Crystal record: Ag2InSbSe4 (Aem2)

This crystal was modelled from Ag2InSbSe4 (I-4) by rearranging the Ag and In atoms into a pattern of space group Aem2.

How was it computed?
VASP relaxed the cell in HSE06, with PBE PAW potentials (Se, Ag, In_d, Sb_GW), a 450 eV cutoff, Gaussian smearing of 0.02 eV, 25% exact exchange screened at 0.2 1/Å, and energies, forces and stresses corrected to twice the k-points along each axis by r2SCAN's change. A copy was also relaxed with r2SCAN (VASP) and PBEsol (VASP).

Computing times, on virtual CPUs of a shared Intel Xeon server
Method | k-points | One run
HSE06 (VASP) | 2×2×2 | 5.1 min on 16 CPUs
PBEsol (VASP) | 4×4×3 | 3 min on 2 CPUs
r2SCAN (VASP) | 4×4×3 | 4.4 min on 6 CPUs
One run is the wall time to compute the 16-atom cell from scratch, at fixed geometry with those k-points, plus any analysis of its bands, orbitals and charges, which differs between methods. Semilocal runs correct the energies, forces and stresses of HSE06 (VASP) for a coarse k-mesh, and a single run's time leaves them out.

Spin-orbit coupling is left out of the properties listed below, though the crystal holds Sb. The HSE06 k-mesh is coarse, which can put its gap about 0.05 eV off.

Where are the atoms?
Orthorhombic, Aem2 (No. 39), with a = 8.286 Å, b = 8.348 Å, c = 13.354 Å
Se 4c (0.048, 1/4, 0.3492), 4c (0.540, 1/4, 0.4120), 8d (0.227, 0.009, 0.6227)
Ag 4a (0, 0, 0.4708), 4c (0.236, 1/4, 0.7585)
In 4b (1/2, 0, 0.0254)
Sb 4c (0.293, 1/4, 0.2340)

In has 4 Se at 2.60 to 2.61 Å; Ag has 4 Se at 2.65 to 2.77 Å; Sb has 4 Se at 2.55 to 3.13 Å.

What does the calculation predict?
Property | HSE06 | r2SCAN | PBEsol
Band gap (eV) | 1.87 | 1.37 | 0.89
Formation energy (eV/atom) | −0.329 | −0.307 | −0.185
Volume per atom (Å³) | 28.87 | 28.49 | 27.53
Harmonic-mean electron mass (m_e) | n/a | 0.437 | 0.362

In HSE06 the gap is indirect. The machine-learned potential SevenNet-0+D3(BJ) has no result, as it relaxes the crystal to another structure.